Relaxed structures: Ti2CuAl

One point defect at a time was put into Ti2CuAl: Ti-on-Al antisite; Cu vacancy; B interstitial. The perfect cell has 32 atoms. Its lattice was held, and the atoms relaxed.

Ti2CuAl (P4/mmm), spin-polarized, relaxed in PBEsol (VASP):
{"group": "P4/mmm", "cell": {"a": 3.812, "c": 4.035}, "sites": [["Al", "1c", 0.5, 0.5, 0], ["Cu", "1a", 0, 0, 0], ["Ti", "2e", 0, 0.5, 0.5]]}

A neutral Ti-on-Al antisite in Ti2CuAl (P4/mmm), 32-atom cell, spin-polarized, relaxed in PBEsol (VASP):
{"group": "I4/mmm", "cell": {"a": 10.782, "c": 8.07}, "sites": [["Al", "2b", 0, 0, 0.5], ["Al", "4c", 0, 0.5, 0], ["Al", "8h", 0.2454, 0.2454, 0], ["Cu", "8i", 0, 0.2528, 0], ["Cu", "8j", 0, 0.2512, 0.5], ["Ti", "2a", 0, 0, 0], ["Ti", "16k", 0.1247, 0.3753, 0.25], ["Ti", "16m", 0.1249, 0.1249, 0.2554]]}

A neutral Cu vacancy in Ti2CuAl (P4/mmm), 32-atom cell, spin-polarized, relaxed in PBEsol (VASP):
{"group": "I4/mmm", "cell": {"a": 10.782, "c": 8.07}, "sites": [["Al", "8i", 0, 0.2577, 0], ["Al", "8j", 0, 0.247, 0.5], ["Cu", "2b", 0, 0, 0.5], ["Cu", "4c", 0, 0.5, 0], ["Cu", "8h", 0.2499, 0.2499, 0], ["Ti", "16k", 0.1258, 0.3742, 0.25], ["Ti", "16m", 0.1249, 0.1249, 0.2448]]}

A neutral B interstitial in Ti2CuAl (P4/mmm), 32-atom cell, spin-polarized, relaxed in PBEsol (VASP):
{"group": "I4/mmm", "cell": {"a": 10.782, "c": 8.07}, "sites": [["Al", "16n", 0, 0.2495, 0.2516], ["B", "2b", 0, 0, 0.5], ["Cu", "4d", 0, 0.5, 0.25], ["Cu", "4e", 0, 0, 0.2465], ["Cu", "8f", 0.25, 0.25, 0.25], ["Ti", "8h", 0.1257, 0.1257, 0], ["Ti", "8h", 0.1359, 0.1359, 0.5], ["Ti", "16l", 0.1208, 0.3754, 0]]}
